Relaxed structures from a DFT study of Al on Ge's site in GeSe2 (I-42d)

They can include metastable forms and reference structures, such as a clean host or a free molecule. Learned potentials proposed many of the starting structures, and made any amorphous part.

A periodic cell (16 Ge and 32 Se atoms), relaxed in r2SCAN+rVV10:
48
Lattice="-11.5864 0 0 0 -11.5864 0 -5.7932 -5.7932 9.6418" pbc="T T T"
Ge -5.795 -11.585 -0.001
Ge -0.002 -11.585 -0.001
Ge -5.795 -5.791 -0.001
Ge -0.002 -5.791 -0.001
Se -10.147 -10.141 1.207
Se -4.354 -10.141 1.207
Se -7.232 -7.243 1.204
Se -1.439 -7.243 1.204
Se -10.147 -4.348 1.207
Se -4.354 -4.348 1.207
Se -7.232 -1.45 1.204
Se -1.439 -1.45 1.204
Ge -11.586 -8.691 2.411
Ge -5.793 -8.691 2.411
Ge -11.586 -2.897 2.411
Ge -5.793 -2.897 2.411
Se -10.137 -13.042 3.612
Se -4.344 -13.042 3.612
Se -13.034 -10.128 3.618
Se -7.241 -10.128 3.618
Se -10.137 -7.249 3.612
Se -4.344 -7.249 3.612
Se -13.034 -4.335 3.618
Se -7.241 -4.335 3.618
Ge -8.692 -14.481 4.82
Ge -2.899 -14.481 4.82
Ge -8.692 -8.688 4.82
Ge -2.899 -8.688 4.821
Se -13.044 -13.037 6.028
Se -7.251 -13.037 6.028
Se -10.129 -10.14 6.025
Se -4.336 -10.14 6.025
Se -13.044 -7.244 6.028
Se -7.251 -7.244 6.028
Se -10.129 -4.347 6.025
Se -4.336 -4.347 6.025
Ge -14.483 -11.587 7.232
Ge -8.69 -11.587 7.232
Ge -14.483 -5.794 7.232
Ge -8.69 -5.794 7.232
Se -13.034 -15.938 8.433
Se -7.241 -15.938 8.433
Se -15.931 -13.024 8.439
Se -10.137 -13.025 8.439
Se -13.034 -10.145 8.433
Se -7.241 -10.145 8.433
Se -15.931 -7.231 8.439
Se -10.137 -7.231 8.439

A periodic cell (1 Al, 15 Ge and 32 Se atoms, charge -1), relaxed in r2SCAN+rVV10:
48
Lattice="-11.5864 0 0 0 -11.5864 0 -5.7932 -5.7932 9.6418" pbc="T T T"
Se -10.136 -10.112 1.185
Se -4.359 -10.145 1.217
Se -7.231 -7.251 1.196
Se -1.424 -7.234 1.22
Se -10.17 -4.355 1.222
Se -4.355 -4.343 1.2
Se -1.459 -1.469 1.171
Se -7.226 -1.45 1.207
Ge -11.542 -8.703 2.385
Ge -5.793 -8.69 2.418
Ge -11.643 -2.875 2.375
Ge -5.791 -2.895 2.416
Se -4.35 -13.058 3.641
Se -10.139 -13.048 3.565
Se -13.027 -10.121 3.59
Se -7.234 -10.111 3.646
Se -4.338 -7.25 3.612
Se -10.155 -7.238 3.646
Se -13.014 -4.345 3.647
Se -7.241 -4.333 3.615
Ge -14.46 -8.689 4.81
Ge -8.694 -8.664 4.834
Ge -14.481 -2.921 4.831
Ge -8.719 -2.895 4.8
Se -13.043 -13.04 6.027
Se -7.272 -13.03 5.997
Se -10.133 -10.137 6.024
Se -4.322 -10.15 5.996
Se -13.034 -7.223 5.992
Se -10.137 -4.361 5.99
Se -7.259 -7.239 6.058
Se -4.327 -4.351 6.054
Ge -14.483 -11.587 7.223
Ge -8.693 -11.588 7.223
Ge -14.495 -5.836 7.257
Ge -8.668 -5.737 7.256
Se -13.021 -15.953 8.416
Se -7.254 -15.918 8.448
Se -15.933 -13.023 8.425
Se -10.131 -13.027 8.445
Se -7.238 -10.151 8.419
Se -13.039 -10.147 8.438
Se -10.139 -7.212 8.415
Se -15.898 -7.242 8.46
Al -5.792 -17.375 9.638
Ge -11.588 -11.586 9.64
Ge -5.796 -11.586 9.64
Ge -11.584 -5.793 9.634

A periodic cell (1 Al, 15 Ge and 32 Se atoms, charge +1), relaxed in r2SCAN+rVV10:
48
Lattice="-11.5864 0 0 0 -11.5864 0 -5.7932 -5.7932 9.6418" pbc="T T T"
Ge -5.787 -11.578 0.033
Ge -11.578 -5.786 0.015
Ge -5.797 -5.801 0.03
Se -1.473 -7.292 1.142
Se -10.108 -4.279 1.148
Se -4.348 -10.12 1.226
Se -7.241 -7.249 1.229
Se -4.355 -4.354 1.227
Se -7.24 -1.466 1.189
Se -0.933 -12.418 1.417
Se -10.684 -10.787 1.443
Ge -5.814 -8.712 2.441
Ge -5.775 -2.867 2.413
Ge -11.783 -8.751 2.48
Ge -11.407 -2.827 2.472
Se -10.078 -7.418 3.38
Se -13.09 -4.183 3.38
Se -4.318 -12.964 3.554
Se -7.247 -10.207 3.605
Se -4.425 -7.237 3.679
Se -7.145 -4.332 3.682
Se -9.993 -13.053 3.763
Se -13.182 -10.109 3.775
Ge -2.867 -14.381 4.764
Ge -8.716 -8.786 4.789
Ge -8.61 -2.961 4.925
Ge -2.989 -8.616 4.952
Se -12.937 -7.196 5.915
Se -7.347 -7.225 5.934
Se -10.223 -4.374 5.907
Se -4.235 -4.339 5.927
Se -12.999 -13.043 6.051
Se -7.235 -13.002 6.086
Se -4.364 -10.202 6.082
Se -10.17 -10.133 6.068
Ge -8.811 -5.804 7.149
Ge -14.335 -5.746 7.131
Ge -14.462 -11.612 7.262
Ge -8.709 -11.57 7.273
Se -7.375 -15.875 8.242
Se -15.79 -7.28 8.175
Se -13.026 -10.159 8.449
Se -13.05 -15.914 8.512
Se -15.925 -13.047 8.484
Se -10.14 -13.029 8.457
Se -7.242 -10.125 8.484
Se -10.106 -7.238 8.511
Al -5.78 -5.787 8.927

A periodic cell (1 Al, 15 Ge and 32 Se atoms, net moment 1 μB), relaxed in r2SCAN+rVV10:
48
Lattice="-11.5864 0 0 0 -11.5864 0 -5.7932 -5.7932 9.6418" pbc="T T T"
Al -11.573 -11.569 0.031
Ge -5.789 -11.58 0.001
Ge -0.006 -5.785 0.001
Se -10.112 -10.097 1.188
Se -4.343 -10.15 1.23
Se -7.235 -7.261 1.172
Se -1.433 -7.255 1.2
Se -10.165 -4.35 1.226
Se -4.357 -4.345 1.201
Se -1.463 -1.49 1.153
Se -7.24 -1.447 1.194
Ge -11.534 -8.694 2.394
Ge -5.781 -8.668 2.415
Ge -11.639 -2.885 2.395
Ge -5.8 -2.889 2.411
Se -10.126 -13.035 3.546
Se -4.334 -13.05 3.622
Se -13.02 -10.123 3.587
Se -4.306 -7.224 3.585
Se -7.239 -4.328 3.623
Se -7.206 -10.087 3.67
Se -10.163 -7.208 3.654
Se -13.011 -4.357 3.664
Ge -8.713 -14.466 4.804
Ge -14.465 -8.684 4.804
Ge -8.69 -8.638 4.841
Ge -2.908 -2.927 4.84
Se -13.046 -13.058 6.036
Se -7.26 -13.009 5.987
Se -4.331 -10.161 5.973
Se -10.133 -10.128 6.01
Se -13.034 -7.224 5.999
Se -10.133 -4.367 5.987
Se -7.245 -7.229 6.078
Se -4.347 -4.364 6.064
Ge -14.487 -11.585 7.221
Ge -8.686 -11.566 7.221
Ge -14.503 -5.84 7.273
Ge -8.66 -5.726 7.274
Se -13.004 -15.947 8.393
Se -7.213 -15.895 8.449
Se -15.93 -13.023 8.435
Se -10.11 -13.017 8.449
Se -13.032 -10.137 8.415
Se -7.22 -10.125 8.411
Se -10.116 -7.205 8.435
Se -15.907 -7.25 8.489
Ge -11.593 -11.579 9.631

A periodic cell (1 Al, 31 Ge and 64 Se atoms, charge -1), relaxed in r2SCAN+rVV10:
96
Lattice="0 -11.5864 -9.6418 -11.5864 0 -9.6418 11.5864 0 -9.6418" pbc="T T T"
Se -1.449 -10.116 -25.346
Ge -2.879 -8.697 -24.115
Se -4.328 -10.124 -22.891
Se 1.466 -10.135 -22.901
Se -1.457 -7.238 -22.901
Ge -2.894 -11.584 -21.695
Ge -2.892 -5.791 -21.692
Se -7.226 -10.162 -20.523
Se -1.446 -10.145 -20.488
Se 4.328 -10.148 -20.478
Se -4.349 -7.228 -20.493
Se 1.44 -7.222 -20.5
Se -1.455 -4.349 -20.482
Ge -5.797 -11.584 -19.293
Ge 0.001 -11.585 -19.285
Ge 5.799 -11.584 -19.293
Ge -0.001 -5.786 -19.279
Se -10.132 -10.103 -18.108
Se -4.364 -10.14 -18.074
Se 1.441 -10.139 -18.083
Se 7.237 -10.132 -18.091
Se -1.436 -7.254 -18.09
Se -7.237 -7.241 -18.084
Se 4.36 -7.238 -18.078
Se -4.35 -4.338 -18.089
Se -1.452 -1.473 -18.105
Se 1.421 -4.358 -18.048
Ge -11.534 -8.702 -16.898
Ge -5.798 -8.684 -16.873
Ge 0.002 -8.691 -16.874
Ge 5.796 -8.695 -16.877
Ge -5.788 -2.898 -16.874
Ge -0.051 -2.877 -16.898
Se -7.238 -10.119 -15.661
Se -1.449 -10.12 -15.669
Se 4.345 -10.13 -15.672
Se 1.459 -7.256 -15.679
Se 7.243 -7.258 -15.668
Se -4.334 -7.246 -15.69
Se -7.256 -4.334 -15.693
Se 4.34 -4.327 -15.672
Se -4.35 -1.463 -15.66
Se 1.449 -1.465 -15.701
Se -10.162 -7.236 -15.624
Se -1.428 -4.346 -15.631
Ge -8.69 -8.675 -14.467
Ge -2.907 -8.689 -14.461
Ge 2.889 -8.704 -14.458
Ge -8.679 -2.892 -14.46
Ge -2.894 -2.906 -14.469
Ge 2.88 -2.887 -14.474
Se -4.345 -10.156 -13.299
Se -1.465 -7.234 -13.269
Se 4.327 -7.238 -13.265
Se -10.119 -4.346 -13.266
Se 1.457 -4.342 -13.255
Se 7.259 -4.34 -13.259
Se 4.327 -1.458 -13.251
Se -7.241 -1.421 -13.301
Se -1.465 -1.444 -13.264
Se 1.468 -10.131 -13.226
Se -7.25 -7.25 -13.236
Se -4.335 -4.329 -13.234
Ge -8.685 -5.786 -12.05
Ge -2.9 -5.797 -12.052
Ge 2.891 -5.794 -12.051
Ge 2.894 -0.001 -12.052
Ge -2.878 -11.533 -12.029
Ge -8.707 -0.047 -12.028
Se -1.442 -4.361 -10.854
Se 7.225 -1.419 -10.885
Se -1.478 -10.129 -10.822
Se -4.34 -7.236 -10.84
Se 1.451 -7.234 -10.843
Se 4.343 -4.356 -10.846
Se -7.247 -4.345 -10.837
Se -10.111 -1.449 -10.825
Se -4.33 -1.436 -10.838
Se 1.443 -1.44 -10.848
Al 0.001 -11.582 -9.642
Ge -5.792 -5.791 -9.649
Ge 0.003 -5.795 -9.636
Ge 5.793 -5.791 -9.638
Se 1.439 -4.325 -8.451
Se -1.421 -7.221 -8.403
Se -4.358 -4.342 -8.44
Se -7.235 -1.446 -8.443
Se -1.439 -1.441 -8.437
Se 4.364 -1.437 -8.429
Ge -5.796 -2.889 -7.235
Ge -0.001 -2.893 -7.232
Se -1.461 -4.327 -6.039
Se -4.348 -1.456 -6.027
Se 1.445 -1.462 -6.023
Ge -2.888 -2.879 -4.814
Se -1.467 -1.448 -3.587

A periodic cell (1 Al, 31 Ge and 64 Se atoms, charge +1), relaxed in r2SCAN+rVV10:
96
Lattice="0 -11.5864 -9.6418 -11.5864 0 -9.6418 11.5864 0 -9.6418" pbc="T T T"
Se 0.921 -10.765 -27.441
Se -1.616 -10.063 -25.074
Ge 2.867 -8.774 -24.165
Se 1.461 -10.17 -22.875
Se -4.424 -10.087 -22.798
Se -1.5 -7.159 -22.828
Ge -2.933 -11.557 -21.678
Se -7.395 -10.223 -20.458
Se -1.465 -10.141 -20.473
Se 4.399 -10.129 -20.55
Se -4.279 -7.165 -20.452
Se 1.466 -7.177 -20.53
Se -1.358 -4.218 -20.483
Ge 0.002 -11.584 -19.294
Ge 5.876 -11.518 -19.323
Ge -5.793 -5.79 -19.267
Ge 0.074 -5.697 -19.31
Se 4.37 -7.219 -18.175
Se 1.553 -4.206 -18.161
Se -4.416 -10.197 -18.144
Se 1.459 -10.121 -18.129
Se 7.29 -10.027 -18.137
Se -7.259 -7.269 -18.14
Se -1.364 -7.133 -18.097
Se -4.327 -4.31 -18.142
Se -0.915 -0.811 -17.799
Ge -5.855 -8.754 -16.948
Ge 0.046 -8.647 -16.929
Ge 5.822 -8.616 -16.922
Ge 5.77 -2.962 -16.923
Ge 11.366 -8.742 -16.781
Ge 0.227 -2.838 -16.785
Se -7.343 -10.214 -15.8
Se -1.452 -10.084 -15.79
Se -10.146 -7.378 -15.84
Se -4.42 -7.271 -15.791
Se -7.166 -4.31 -15.793
Se -1.438 -4.199 -15.848
Se -4.242 -1.368 -15.797
Se 4.392 -10.086 -15.749
Se 1.489 -7.221 -15.703
Se 7.179 -7.145 -15.639
Se 4.409 -4.433 -15.646
Se 1.618 -1.517 -15.431
Ge -2.92 -8.658 -14.598
Ge 2.94 -8.676 -14.522
Ge -2.862 -2.807 -14.523
Ge 8.543 -8.546 -14.317
Ge 3.049 -3.034 -14.318
Se -1.48 -7.154 -13.461
Se -10.103 -4.424 -13.457
Se 1.499 -10.185 -13.405
Se -4.405 -10.103 -13.442
Se -7.265 -7.284 -13.4
Se -4.318 -4.294 -13.397
Se -7.182 -1.474 -13.442
Se 4.354 -7.294 -13.214
Se 1.502 -4.417 -13.184
Se 7.236 -4.281 -13.212
Se 4.429 -1.492 -13.16
Se -1.456 -1.409 -13.235
Ge -2.939 -11.503 -12.23
Ge -8.673 -5.81 -12.182
Ge -2.909 -5.77 -12.182
Ge 2.878 -5.923 -11.978
Ge 8.709 -5.658 -11.978
Ge 2.938 -0.026 -12.036
Se -1.488 -10.019 -11.119
Se -10.097 -1.557 -11.12
Se -4.364 -7.222 -11.01
Se -7.22 -4.357 -11.007
Se -1.465 -4.405 -10.882
Se -4.398 -1.452 -10.911
Se 1.358 -7.364 -10.841
Se 4.278 -4.417 -10.807
Se 1.467 -1.441 -10.833
Se 7.396 -1.355 -10.82
Al 0.002 -11.58 -10.308
Ge -5.789 -5.789 -9.765
Ge -0.069 -5.885 -9.664
Ge -5.87 -0.06 -9.682
Se -1.549 -7.371 -8.511
Se -4.362 -4.355 -8.536
Se 1.368 -4.446 -8.454
Se -7.284 -1.546 -8.491
Se -1.455 -1.459 -8.484
Se 4.421 -1.379 -8.501
Ge -0.045 -2.936 -7.284
Ge 5.857 -2.827 -7.305
Se -1.49 -4.361 -6.062
Se -4.391 -1.491 -6.104
Se 1.451 -1.498 -6.143
Ge 2.923 -2.922 -4.955
Ge -2.936 -2.902 -4.881
Se -1.498 -1.389 -3.767
Ge 2.941 -0.073 -2.587

A periodic cell (32 Ge and 64 Se atoms), relaxed in r2SCAN+rVV10:
96
Lattice="0 -11.5864 -9.6418 -11.5864 0 -9.6418 11.5864 0 -9.6418" pbc="T T T"
Ge -0.003 -8.701 -26.509
Se -1.457 -10.128 -25.298
Ge -2.901 -8.688 -24.087
Ge 2.891 -8.695 -24.102
Se -4.335 -10.133 -22.874
Se 1.461 -10.138 -22.881
Se -1.461 -7.244 -22.883
Ge -2.888 -5.791 -21.675
Se -7.25 -10.159 -20.478
Se -1.453 -10.152 -20.475
Se 4.358 -10.143 -20.488
Se -4.339 -7.228 -20.473
Se 1.458 -7.224 -20.486
Se -1.44 -4.345 -20.481
Ge 5.808 -11.573 -19.275
Ge -5.792 -5.794 -19.269
Ge 0.012 -5.783 -19.281
Se -4.363 -10.155 -18.074
Se -10.148 -10.14 -18.078
Se 1.446 -10.139 -18.076
Se 7.248 -10.124 -18.076
Se -7.235 -7.241 -18.068
Se -1.425 -7.226 -18.068
Se 4.36 -7.233 -18.07
Se -4.347 -4.346 -18.072
Se 1.443 -4.333 -18.075
Se -1.436 -1.445 -18.075
Ge -5.799 -8.7 -16.873
Ge 0.011 -8.685 -16.874
Ge 5.801 -8.683 -16.87
Ge 0.004 -2.889 -16.869
Ge 5.787 -2.906 -16.869
Se -7.251 -10.133 -15.668
Se -1.442 -10.122 -15.674
Se 4.353 -10.123 -15.668
Se -10.142 -7.26 -15.668
Se -4.347 -7.261 -15.674
Se 1.457 -7.253 -15.661
Se 7.243 -7.247 -15.655
Se -7.239 -4.329 -15.678
Se -1.444 -4.33 -15.672
Se 4.342 -4.341 -15.657
Se -4.335 -1.458 -15.666
Se 1.455 -1.463 -15.653
Ge -2.892 -8.69 -14.466
Ge 2.909 -8.688 -14.457
Ge -2.886 -2.896 -14.461
Ge 8.681 -2.901 -14.456
Ge 2.903 -2.9 -14.444
Se -4.331 -10.138 -13.261
Se 1.46 -10.134 -13.262
Se -7.252 -7.239 -13.273
Se -1.457 -7.241 -13.264
Se -10.126 -4.345 -13.261
Se -4.331 -4.348 -13.269
Se -7.253 -1.448 -13.263
Se 4.335 -7.241 -13.235
Se 1.463 -4.343 -13.237
Se 7.254 -4.346 -13.231
Se 4.339 -1.454 -13.235
Se -1.458 -1.449 -13.242
Ge -8.685 -5.792 -12.059
Ge -2.899 -5.798 -12.059
Ge 2.891 -5.799 -12.032
Ge -2.902 -0.005 -12.037
Ge 2.903 0 -12.037
Se -1.444 -10.149 -10.851
Se -4.352 -7.233 -10.859
Se -7.234 -4.357 -10.857
Se -10.145 -1.44 -10.855
Se 1.44 -7.245 -10.842
Se -1.458 -4.366 -10.84
Se 4.338 -4.361 -10.829
Se -4.359 -1.447 -10.849
Se 1.452 -1.438 -10.836
Se 7.248 -1.43 -10.84
Ge -5.791 -5.794 -9.645
Ge -0.008 -5.806 -9.639
Ge -5.806 -0.015 -9.634
Ge 0.001 -0.002 -9.631
Se -1.439 -7.253 -8.429
Se -4.357 -4.353 -8.43
Se 1.428 -4.362 -8.429
Se -7.246 -1.462 -8.431
Se -1.443 -1.448 -8.431
Se 4.366 -1.432 -8.428
Ge -0.009 -2.907 -7.231
Ge 5.802 -2.891 -7.232
Se -1.459 -4.337 -6.021
Se -4.354 -1.466 -6.022
Se 1.441 -1.469 -6.029
Ge 2.897 -2.899 -4.825
Se -1.457 -1.452 -3.624
Ge -2.89 -0.002 -2.414
Ge 2.892 -0.002 -2.413
Ge 0.001 -0.001 -0.002

A periodic cell (1 Al, 31 Ge and 64 Se atoms, net moment 1 μB), relaxed in r2SCAN+rVV10:
96
Lattice="0 -11.5864 -9.6418 -11.5864 0 -9.6418 11.5864 0 -9.6418" pbc="T T T"
Se -1.435 -10.122 -25.322
Ge -2.883 -8.696 -24.106
Se -4.332 -10.131 -22.894
Se 1.47 -10.133 -22.895
Se -1.456 -7.242 -22.89
Ge 2.901 -5.79 -21.685
Se -7.244 -10.162 -20.501
Se -1.451 -10.151 -20.486
Se 4.341 -10.151 -20.474
Se -4.347 -7.232 -20.486
Se 1.444 -7.228 -20.489
Se -1.449 -4.355 -20.481
Ge -5.798 -11.581 -19.279
Ge -5.793 -5.793 -19.28
Ge 0.003 -5.792 -19.271
Ge 5.793 -5.794 -19.28
Al 0 0.001 -19.27
Se -10.126 -10.115 -18.084
Se -4.359 -10.136 -18.073
Se 1.438 -10.141 -18.076
Se 7.236 -10.139 -18.072
Se -7.236 -7.241 -18.082
Se -1.438 -7.247 -18.077
Se 4.358 -7.241 -18.069
Se -4.351 -4.343 -18.085
Se 1.425 -4.345 -18.054
Se -1.459 -1.47 -18.082
Ge -11.536 -8.696 -16.878
Ge -5.797 -8.684 -16.871
Ge -0.001 -8.694 -16.869
Ge 5.795 -8.692 -16.864
Ge -5.791 -2.903 -16.872
Ge -0.053 -2.893 -16.88
Ge 5.792 -2.897 -16.864
Se -7.232 -10.119 -15.65
Se -1.456 -10.125 -15.665
Se 4.345 -10.136 -15.666
Se 1.449 -7.26 -15.66
Se 7.246 -7.255 -15.661
Se -4.341 -7.245 -15.679
Se -7.249 -4.342 -15.683
Se 4.336 -4.333 -15.665
Se 1.432 -1.468 -15.678
Se -10.152 -7.229 -15.623
Se -1.439 -4.359 -15.627
Se -4.358 -1.469 -15.649
Ge -8.685 -8.672 -14.457
Ge -2.911 -8.691 -14.458
Ge 2.893 -8.706 -14.452
Ge -8.675 -2.896 -14.458
Ge -2.901 -2.913 -14.459
Ge 2.883 -2.892 -14.463
Se -4.353 -10.152 -13.285
Se -1.466 -7.238 -13.262
Se 4.331 -7.247 -13.256
Se -10.119 -4.344 -13.258
Se 7.254 -4.336 -13.251
Se -1.469 -1.451 -13.257
Se 4.333 -1.454 -13.256
Se -7.234 -1.43 -13.289
Se 1.463 -10.146 -13.228
Se -7.243 -7.242 -13.234
Se -4.344 -4.339 -13.23
Se 1.454 -4.343 -13.246
Ge -2.884 -11.536 -12.029
Ge -2.902 -5.797 -12.045
Ge 2.897 -5.796 -12.049
Ge 8.687 -5.793 -12.048
Ge -8.701 -0.05 -12.029
Ge -2.901 -0.002 -12.048
Ge 2.9 -0.001 -12.049
Se 7.24 -1.423 -10.866
Se -1.472 -10.125 -10.816
Se -4.338 -7.237 -10.829
Se 1.443 -7.234 -10.846
Se -1.448 -4.36 -10.843
Se 4.34 -4.356 -10.84
Se -7.251 -4.349 -10.824
Se -10.115 -1.46 -10.815
Se -4.345 -1.438 -10.834
Se 1.448 -1.439 -10.847
Ge -0.002 -5.796 -9.63
Ge 0.001 -0.001 -9.641
Ge 5.8 -0.004 -9.639
Se -1.423 -7.24 -8.408
Se -4.358 -4.343 -8.431
Se 1.439 -4.339 -8.438
Se -7.235 -1.441 -8.422
Se -1.437 -1.444 -8.43
Se 4.359 -1.446 -8.428
Ge 0.001 -2.895 -7.227
Se -1.453 -4.328 -6.022
Se -4.347 -1.454 -6.02
Se 1.452 -1.464 -6.02
Ge -2.89 -2.882 -4.807
Se -1.46 -1.437 -3.59

A periodic cell (16 Ge and 32 Se atoms), relaxed in HSE06:
48
Lattice="-11.5864 0 0 0 -11.5864 0 -5.7932 -5.7932 9.6418" pbc="T T T"
Ge -5.793 -5.793 0.001
Ge 0 -5.793 0.001
Ge -5.793 0 0.001
Ge 0 0 0.001
Se -10.17 -10.141 1.21
Se -4.376 -10.141 1.21
Se -7.216 -7.243 1.2
Se -1.422 -7.243 1.2
Se -10.17 -4.348 1.21
Se -4.376 -4.348 1.21
Se -7.215 -1.45 1.2
Se -1.422 -1.45 1.2
Ge -11.588 -8.687 2.409
Ge -5.795 -8.687 2.409
Ge -11.588 -2.894 2.409
Ge -5.795 -2.894 2.409
Se -10.136 -13.064 3.614
Se -4.342 -13.064 3.614
Se -13.03 -10.106 3.618
Se -7.237 -10.106 3.618
Se -10.136 -7.271 3.614
Se -4.342 -7.271 3.614
Se -13.03 -4.313 3.618
Se -7.237 -4.313 3.618
Ge -8.69 -8.69 4.822
Ge -2.897 -8.69 4.821
Ge -8.69 -2.896 4.822
Ge -2.897 -2.896 4.822
Se -13.066 -13.038 6.031
Se -7.273 -13.038 6.031
Se -10.112 -10.14 6.021
Se -4.319 -10.14 6.021
Se -13.066 -7.245 6.031
Se -7.273 -7.245 6.031
Se -10.112 -4.347 6.021
Se -4.319 -4.347 6.021
Ge -14.484 -11.584 7.23
Ge -8.691 -11.584 7.23
Ge -14.484 -5.79 7.23
Ge -8.691 -5.79 7.23
Se -13.032 -15.961 8.434
Se -7.239 -15.961 8.434
Se -15.927 -13.003 8.439
Se -10.134 -13.003 8.439
Se -13.032 -10.168 8.434
Se -7.239 -10.168 8.434
Se -15.927 -7.21 8.439
Se -10.134 -7.21 8.439

A periodic cell (1 Al, 15 Ge and 32 Se atoms, charge +1), relaxed in HSE06:
48
Lattice="-11.5864 0 0 0 -11.5864 0 -5.7932 -5.7932 9.6418" pbc="T T T"
Ge -5.794 -11.578 0.034
Ge -11.582 -5.786 0.025
Ge -5.798 -5.8 0.038
Se -1.46 -7.302 1.145
Se -10.12 -4.277 1.15
Se -4.366 -10.129 1.233
Se -7.235 -7.253 1.225
Se -4.361 -4.351 1.223
Se -7.226 -1.463 1.204
Se -0.913 -12.412 1.425
Se -10.702 -10.784 1.44
Ge -5.816 -8.707 2.436
Ge -5.771 -2.872 2.415
Ge -11.782 -8.758 2.484
Ge -11.402 -2.821 2.474
Se -10.08 -7.437 3.385
Se -13.085 -4.159 3.389
Se -4.325 -12.975 3.559
Se -7.239 -10.19 3.608
Se -4.424 -7.252 3.678
Se -7.148 -4.315 3.682
Se -9.999 -13.046 3.755
Se -13.174 -10.107 3.779
Ge -2.879 -14.384 4.771
Ge -8.708 -8.783 4.793
Ge -8.613 -14.536 4.916
Ge -2.989 -8.622 4.95
Se -12.952 -7.205 5.916
Se -7.349 -7.226 5.936
Se -10.204 -4.365 5.911
Se -4.232 -4.349 5.928
Se -13.012 -13.042 6.044
Se -7.249 -13.008 6.09
Se -4.352 -10.194 6.09
Se -10.159 -10.139 6.057
Ge -14.339 -5.752 7.127
Ge -8.807 -5.804 7.142
Ge -14.458 -11.61 7.258
Ge -8.715 -11.573 7.267
Se -7.37 -15.881 8.224
Se -15.786 -7.28 8.169
Se -13.042 -15.928 8.494
Se -15.92 -13.017 8.491
Se -10.137 -13.01 8.47
Se -13.025 -10.172 8.452
Se -7.245 -10.151 8.481
Se -10.118 -7.215 8.498
Al -5.784 -5.797 8.921

A periodic cell (1 Al, 15 Ge and 32 Se atoms, net moment 1 μB), relaxed in HSE06:
48
Lattice="-11.5864 0 0 0 -11.5864 0 -5.7932 -5.7932 9.6418" pbc="T T T"
Al -11.568 -11.567 0.05
Se -4.361 -10.154 1.228
Se -10.116 -10.096 1.213
Se -7.219 -7.256 1.176
Se -1.407 -7.262 1.194
Se -10.186 -4.356 1.226
Se -4.373 -4.345 1.197
Se -1.452 -1.496 1.175
Se -7.216 -1.443 1.2
Ge -11.528 -8.693 2.405
Ge -5.781 -8.663 2.412
Ge -11.638 -2.891 2.406
Ge -5.798 -2.892 2.41
Se -4.329 -13.065 3.611
Se -10.135 -13.05 3.56
Se -13.015 -10.108 3.592
Se -4.309 -7.239 3.59
Se -7.236 -4.313 3.626
Se -7.209 -10.066 3.661
Se -10.156 -7.215 3.652
Se -13.02 -4.348 3.662
Ge -8.712 -14.466 4.804
Ge -14.466 -8.686 4.804
Ge -8.69 -8.633 4.837
Ge -2.911 -2.926 4.838
Se -13.065 -13.059 6.035
Se -7.272 -13.016 5.994
Se -4.314 -10.152 5.984
Se -10.108 -10.127 6.007
Se -13.052 -7.234 6.002
Se -10.126 -4.352 5.988
Se -7.256 -7.224 6.073
Se -4.334 -4.368 6.059
Ge -14.486 -11.581 7.22
Ge -8.685 -11.567 7.22
Ge -14.503 -5.841 7.269
Ge -8.676 -5.728 7.258
Se -13.01 -15.962 8.395
Se -7.208 -15.918 8.426
Se -15.927 -13.007 8.429
Se -10.113 -13 8.443
Se -13.03 -10.151 8.413
Se -7.221 -10.139 8.409
Se -10.114 -7.191 8.44
Se -15.919 -7.235 8.471
Ge -11.585 -17.372 9.637
Ge -11.594 -11.58 9.629
Ge -5.799 -11.579 9.634

A periodic cell (1 Al, 15 Ge and 32 Se atoms, charge -1), relaxed in HSE06:
48
Lattice="-11.5864 0 0 0 -11.5864 0 -5.7932 -5.7932 9.6418" pbc="T T T"
Se -10.146 -10.115 1.185
Se -4.37 -10.147 1.219
Se -7.214 -7.251 1.198
Se -1.41 -7.241 1.219
Se -10.182 -4.354 1.216
Se -4.372 -4.346 1.202
Se -7.213 -1.452 1.204
Se -1.447 -1.477 1.172
Ge -11.536 -8.702 2.385
Ge -5.795 -8.695 2.419
Ge -11.639 -2.88 2.376
Ge -5.793 -2.895 2.416
Se -10.136 -13.061 3.561
Se -4.35 -13.066 3.632
Se -13.028 -10.097 3.59
Se -4.339 -7.262 3.602
Se -10.161 -7.24 3.648
Se -7.242 -4.317 3.618
Se -7.234 -10.101 3.65
Se -13.01 -4.328 3.654
Ge -14.462 -8.681 4.808
Ge -8.698 -8.661 4.826
Ge -8.721 -2.895 4.801
Ge -2.899 -2.918 4.827
Se -13.063 -13.043 6.028
Se -7.284 -13.031 5.993
Se -10.11 -10.138 6.022
Se -4.302 -10.148 5.997
Se -13.041 -7.221 5.987
Se -10.126 -4.37 5.982
Se -7.278 -7.244 6.06
Se -4.303 -4.351 6.062
Ge -14.486 -11.59 7.227
Ge -8.689 -11.589 7.224
Ge -14.494 -5.846 7.261
Ge -8.671 -5.737 7.257
Se -13.022 -15.964 8.408
Se -7.258 -15.925 8.447
Se -15.932 -13.012 8.434
Se -10.129 -13.009 8.449
Se -13.039 -10.159 8.433
Se -7.239 -10.161 8.42
Se -10.138 -7.192 8.423
Se -15.897 -7.238 8.467
Ge -11.589 -17.374 9.635
Ge -11.591 -11.585 9.638
Ge -5.799 -11.588 9.641
Al -5.795 -5.79 9.637
